Relaxed structures: AgCuGa2Te3S

Biaxial strain was applied to AgCuGa2Te3S in the (001) plane. Positive strain is tensile. Indices refer to the conventional cell of the ordered crystal (Cm). The atoms and the rest of the lattice relaxed, so that the only stress is the imposed one.

AgCuGa2Te3S (Cm), relaxed in r2SCAN (our DFT code):
{"group": "Cm", "cell": {"a": 8.451, "b": 8.274, "c": 7.327, "beta": 124.32}, "sites": [["Ag", "2a", 0.0415, 0, 0.023], ["Cu", "2a", 0.4833, 0, 0.0187], ["Ga", "4b", 0.4924, 0.2348, 0.4854], ["S", "2a", 0.3994, 0, 0.2642], ["Te", "2a", 0.3523, 0.5, 0.232], ["Te", "4b", 0.3693, 0.2384, 0.7457]]}

AgCuGa2Te3S (Cm), relaxed in PBEsol (our DFT code):
{"group": "Cm", "cell": {"a": 8.415, "b": 8.26, "c": 7.245, "beta": 124.81}, "sites": [["Ag", "2a", 0.0389, 0, 0.0217], ["Cu", "2a", 0.4839, 0, 0.0202], ["Ga", "4b", 0.4927, 0.2342, 0.4849], ["S", "2a", 0.3948, 0, 0.2581], ["Te", "2a", 0.3515, 0.5, 0.2293], ["Te", "4b", 0.3727, 0.2381, 0.7504]]}

AgCuGa2Te3S (Cm), relaxed in BEEF-vdW (VASP):
{"group": "Cm", "cell": {"a": 8.625, "b": 8.439, "c": 7.472, "beta": 124.44}, "sites": [["Ag", "2a", 0.0394, 0, 0.02], ["Cu", "2a", 0.4838, 0, 0.0208], ["Ga", "4b", 0.4928, 0.2352, 0.4856], ["S", "2a", 0.3988, 0, 0.2651], ["Te", "2a", 0.3526, 0.5, 0.2312], ["Te", "4b", 0.3699, 0.2376, 0.7458]]}

AgCuGa2Te3S (Cm), relaxed in LDA (GPAW):
{"group": "Cm", "cell": {"a": 8.323, "b": 8.194, "c": 7.163, "beta": 124.94}, "sites": [["Ag", "2a", 0.464, 0.5, 0.9795], ["Cu", "2a", 0.0153, 0.5, 0.981], ["Ga", "4b", 0.0067, 0.2653, 0.5144], ["S", "2a", 0.1075, 0.5, 0.745], ["Te", "2a", 0.1481, 0, 0.7702], ["Te", "4b", 0.1258, 0.2617, 0.2477]]}

AgCuGa2Te3S (Cm), relaxed in r2SCAN+SOC (our DFT code):
{"group": "Cm", "cell": {"a": 8.457, "b": 8.278, "c": 7.328, "beta": 124.35}, "sites": [["Ag", "2a", 0.0414, 0, 0.023], ["Cu", "2a", 0.4833, 0, 0.019], ["Ga", "4b", 0.4925, 0.2347, 0.4852], ["S", "2a", 0.3991, 0, 0.2639], ["Te", "2a", 0.3523, 0.5, 0.232], ["Te", "4b", 0.3695, 0.2384, 0.7459]]}

AgCuGa2Te3S (Cm), relaxed in HISS (our DFT code):
{"group": "Cm", "cell": {"a": 8.397, "b": 8.193, "c": 7.376, "beta": 123.99}, "sites": [["Ag", "2a", 0.4613, 0.5, 0.9797], ["Cu", "2a", 0.0165, 0.5, 0.98], ["Ga", "4b", 0.0067, 0.265, 0.5139], ["S", "2a", 0.1002, 0.5, 0.7296], ["Te", "2a", 0.1436, 0, 0.7627], ["Te", "4b", 0.1325, 0.2612, 0.2601]]}

AgCuGa2Te3S (Cm), -1.5% biaxial strain in the (001) plane, relaxed in r2SCAN (our DFT code):
{"group": "Cm", "cell": {"a": 8.325, "b": 8.15, "c": 7.376, "beta": 123.38}, "sites": [["Ag", "2a", 0.0439, 0, 0.0232], ["Cu", "2a", 0.4819, 0, 0.0175], ["Ga", "4b", 0.4921, 0.2352, 0.4856], ["S", "2a", 0.4009, 0, 0.266], ["Te", "2a", 0.3529, 0.5, 0.2326], ["Te", "4b", 0.3681, 0.239, 0.7448]]}

AgCuGa2Te3S (Cm), -1.5% biaxial strain in the (001) plane, relaxed in PBEsol (our DFT code):
{"group": "Cm", "cell": {"a": 8.288, "b": 8.136, "c": 7.297, "beta": 123.84}, "sites": [["Ag", "2a", 0.0411, 0, 0.0221], ["Cu", "2a", 0.4826, 0, 0.0188], ["Ga", "4b", 0.4924, 0.2346, 0.4852], ["S", "2a", 0.3964, 0, 0.26], ["Te", "2a", 0.352, 0.5, 0.2299], ["Te", "4b", 0.3716, 0.2386, 0.7494]]}

AgCuGa2Te3S (Cm), -1.5% biaxial strain in the (001) plane, relaxed in r2SCAN+SOC (our DFT code):
{"group": "Cm", "cell": {"a": 8.33, "b": 8.153, "c": 7.377, "beta": 123.41}, "sites": [["Ag", "2a", 0.0438, 0, 0.0234], ["Cu", "2a", 0.4819, 0, 0.0176], ["Ga", "4b", 0.4921, 0.2352, 0.4855], ["S", "2a", 0.4007, 0, 0.2657], ["Te", "2a", 0.3528, 0.5, 0.2325], ["Te", "4b", 0.3683, 0.239, 0.7449]]}

AgCuGa2Te3S (Cm), -1.5% biaxial strain in the (001) plane, relaxed in HISS (our DFT code):
{"group": "Cm", "cell": {"a": 8.271, "b": 8.07, "c": 7.425, "beta": 123.09}, "sites": [["Ag", "2a", 0.4592, 0.5, 0.9795], ["Cu", "2a", 0.0175, 0.5, 0.981], ["Ga", "4b", 0.0071, 0.2647, 0.5137], ["S", "2a", 0.099, 0.5, 0.7283], ["Te", "2a", 0.143, 0, 0.7621], ["Te", "4b", 0.1336, 0.2608, 0.2609]]}

AgCuGa2Te3S (Cm), +1.5% biaxial strain in the (001) plane, relaxed in r2SCAN (our DFT code):
{"group": "Cm", "cell": {"a": 8.578, "b": 8.398, "c": 7.277, "beta": 125.28}, "sites": [["Ag", "2a", 0.0393, 0, 0.0222], ["Cu", "2a", 0.4846, 0, 0.0202], ["Ga", "4b", 0.4927, 0.2344, 0.4851], ["S", "2a", 0.398, 0, 0.2626], ["Te", "2a", 0.3518, 0.5, 0.2314], ["Te", "4b", 0.3704, 0.2378, 0.7467]]}

AgCuGa2Te3S (Cm), +1.5% biaxial strain in the (001) plane, relaxed in PBEsol (our DFT code):
{"group": "Cm", "cell": {"a": 8.541, "b": 8.384, "c": 7.193, "beta": 125.78}, "sites": [["Ag", "2a", 0.4629, 0.5, 0.9788], ["Cu", "2a", 0.0149, 0.5, 0.9786], ["Ga", "4b", 0.0071, 0.2661, 0.5154], ["S", "2a", 0.1065, 0.5, 0.7434], ["Te", "2a", 0.149, 0, 0.7715], ["Te", "4b", 0.1263, 0.2623, 0.2485]]}

AgCuGa2Te3S (Cm), +1.5% biaxial strain in the (001) plane, relaxed in r2SCAN+SOC (our DFT code):
{"group": "Cm", "cell": {"a": 8.584, "b": 8.402, "c": 7.279, "beta": 125.3}, "sites": [["Ag", "2a", 0.0394, 0, 0.0225], ["Cu", "2a", 0.4846, 0, 0.0203], ["Ga", "4b", 0.4927, 0.2343, 0.485], ["S", "2a", 0.3979, 0, 0.2623], ["Te", "2a", 0.3518, 0.5, 0.2313], ["Te", "4b", 0.3705, 0.2378, 0.7468]]}

AgCuGa2Te3S (Cm), +1.5% biaxial strain in the (001) plane, relaxed in HISS (our DFT code):
{"group": "Cm", "cell": {"a": 8.523, "b": 8.315, "c": 7.328, "beta": 124.89}, "sites": [["Ag", "2a", 0.463, 0.5, 0.9802], ["Cu", "2a", 0.0153, 0.5, 0.9788], ["Ga", "4b", 0.0065, 0.2653, 0.5141], ["S", "2a", 0.1011, 0.5, 0.7308], ["Te", "2a", 0.1441, 0, 0.7636], ["Te", "4b", 0.1318, 0.2617, 0.2593]]}

AgCuGa2Te3S (Cm), +3% biaxial strain in the (001) plane, relaxed in r2SCAN (our DFT code):
{"group": "Cm", "cell": {"a": 8.705, "b": 8.522, "c": 7.228, "beta": 126.25}, "sites": [["Ag", "2a", 0.4626, 0.5, 0.9786], ["Cu", "2a", 0.0142, 0.5, 0.9786], ["Ga", "4b", 0.0071, 0.266, 0.5151], ["S", "2a", 0.103, 0.5, 0.7387], ["Te", "2a", 0.1487, 0, 0.7694], ["Te", "4b", 0.1286, 0.2627, 0.2522]]}

AgCuGa2Te3S (Cm), +3% biaxial strain in the (001) plane, relaxed in PBEsol (our DFT code):
{"group": "Cm", "cell": {"a": 8.667, "b": 8.508, "c": 7.139, "beta": 126.79}, "sites": [["Ag", "2a", 0.4644, 0.5, 0.9793], ["Cu", "2a", 0.0139, 0.5, 0.9775], ["Ga", "4b", 0.007, 0.2665, 0.5156], ["S", "2a", 0.1075, 0.5, 0.7447], ["Te", "2a", 0.1495, 0, 0.7724], ["Te", "4b", 0.1253, 0.2625, 0.2474]]}

AgCuGa2Te3S (Cm), +3% biaxial strain in the (001) plane, relaxed in BEEF-vdW (VASP):
{"group": "Cm", "cell": {"a": 8.883, "b": 8.692, "c": 7.374, "beta": 126.34}, "sites": [["Ag", "2a", 0.0352, 0, 0.0178], ["Cu", "2a", 0.4863, 0, 0.0238], ["Ga", "4b", 0.4933, 0.2343, 0.4852], ["S", "2a", 0.3965, 0, 0.2621], ["Te", "2a", 0.3513, 0.5, 0.2294], ["Te", "4b", 0.3721, 0.2365, 0.7482]]}

AgCuGa2Te3S (Cm), +3% biaxial strain in the (001) plane, relaxed in LDA (GPAW):
{"group": "Cm", "cell": {"a": 8.572, "b": 8.44, "c": 7.052, "beta": 126.93}, "sites": [["Ag", "2a", 0.0332, 0, 0.0195], ["Cu", "2a", 0.4869, 0, 0.0211], ["Ga", "4b", 0.4933, 0.234, 0.485], ["S", "2a", 0.3904, 0, 0.2523], ["Te", "2a", 0.3511, 0.5, 0.2281], ["Te", "4b", 0.3759, 0.2377, 0.7545]]}

AgCuGa2Te3S (Cm), +3% biaxial strain in the (001) plane, relaxed in r2SCAN+SOC (our DFT code):
{"group": "Cm", "cell": {"a": 8.711, "b": 8.526, "c": 7.229, "beta": 126.27}, "sites": [["Ag", "2a", 0.4624, 0.5, 0.9784], ["Cu", "2a", 0.0142, 0.5, 0.9784], ["Ga", "4b", 0.0072, 0.2661, 0.5153], ["S", "2a", 0.1032, 0.5, 0.739], ["Te", "2a", 0.1488, 0, 0.7695], ["Te", "4b", 0.1285, 0.2627, 0.2521]]}

AgCuGa2Te3S (Cm), +3% biaxial strain in the (001) plane, relaxed in HISS (our DFT code):
{"group": "Cm", "cell": {"a": 8.649, "b": 8.438, "c": 7.277, "beta": 125.81}, "sites": [["Ag", "2a", 0.4642, 0.5, 0.9804], ["Cu", "2a", 0.0144, 0.5, 0.978], ["Ga", "4b", 0.0063, 0.2656, 0.5142], ["S", "2a", 0.1018, 0.5, 0.7317], ["Te", "2a", 0.1448, 0, 0.7645], ["Te", "4b", 0.1311, 0.2619, 0.2585]]}

AgCuGa2Te3S (Cm), +3% biaxial strain in the (001) plane, other dimensions held, relaxed in r2SCAN (our DFT code):
{"group": "Cm", "cell": {"a": 8.705, "b": 8.522, "c": 7.397, "beta": 125.12}, "sites": [["Ag", "2a", 0.0371, 0, 0.0203], ["Cu", "2a", 0.4853, 0, 0.0211], ["Ga", "4b", 0.4933, 0.234, 0.4854], ["S", "2a", 0.3977, 0, 0.2628], ["Te", "2a", 0.3526, 0.5, 0.2332], ["Te", "4b", 0.3703, 0.2374, 0.7459]]}

AgCuGa2Te3S (Cm), +3% biaxial strain in the (001) plane, other dimensions held, relaxed in PBEsol (our DFT code):
{"group": "Cm", "cell": {"a": 8.667, "b": 8.508, "c": 7.317, "beta": 125.6}, "sites": [["Ag", "2a", 0.4651, 0.5, 0.9809], ["Cu", "2a", 0.0142, 0.5, 0.9777], ["Ga", "4b", 0.0065, 0.2664, 0.515], ["S", "2a", 0.1072, 0.5, 0.7439], ["Te", "2a", 0.1483, 0, 0.7702], ["Te", "4b", 0.1261, 0.2626, 0.2486]]}

AgCuGa2Te3S (Cm), +3% biaxial strain in the (001) plane, other dimensions held, relaxed in r2SCAN+SOC (our DFT code):
{"group": "Cm", "cell": {"a": 8.711, "b": 8.526, "c": 7.399, "beta": 125.15}, "sites": [["Ag", "2a", 0.0371, 0, 0.0203], ["Cu", "2a", 0.4854, 0, 0.0214], ["Ga", "4b", 0.4933, 0.2339, 0.4852], ["S", "2a", 0.3975, 0, 0.2625], ["Te", "2a", 0.3526, 0.5, 0.2331], ["Te", "4b", 0.3705, 0.2374, 0.7461]]}

AgCuGa2Te3S (Cm), +3% biaxial strain in the (001) plane, other dimensions held, relaxed in HISS (our DFT code):
{"group": "Cm", "cell": {"a": 8.649, "b": 8.438, "c": 7.445, "beta": 124.78}, "sites": [["Ag", "2a", 0.4648, 0.5, 0.9814], ["Cu", "2a", 0.0138, 0.5, 0.9777], ["Ga", "4b", 0.0063, 0.2658, 0.5138], ["S", "2a", 0.1007, 0.5, 0.7293], ["Te", "2a", 0.1424, 0, 0.7611], ["Te", "4b", 0.1328, 0.2614, 0.2615]]}
